Relaxed structures: SrYAgIn

In SrYAgIn, a fraction x of the Sr atoms was replaced by Ba. Every composition used one cell of 12 atoms with 3 of these sites, and the atoms and the lattice relaxed.

SrYAgIn (I-4m2), relaxed in PBEsol:
{"group": "I-4m2", "cell": {"a": 5.346, "c": 7.542}, "sites": [["Ag", "2c", 0, 0.5, 0.25], ["In", "2d", 0, 0.5, 0.75], ["Sr", "2a", 0, 0, 0], ["Y", "2b", 0, 0, 0.5]]}

BaYAgIn (Imm2), relaxed in PBEsol:
{"group": "Imm2", "cell": {"a": 5.479, "b": 5.481, "c": 7.717}, "sites": [["Ag", "2b", 0, 0.5, 0.75], ["Ba", "2a", 0, 0, 0], ["In", "2b", 0, 0.5, 0.25], ["Y", "2a", 0, 0, 0.5]]}
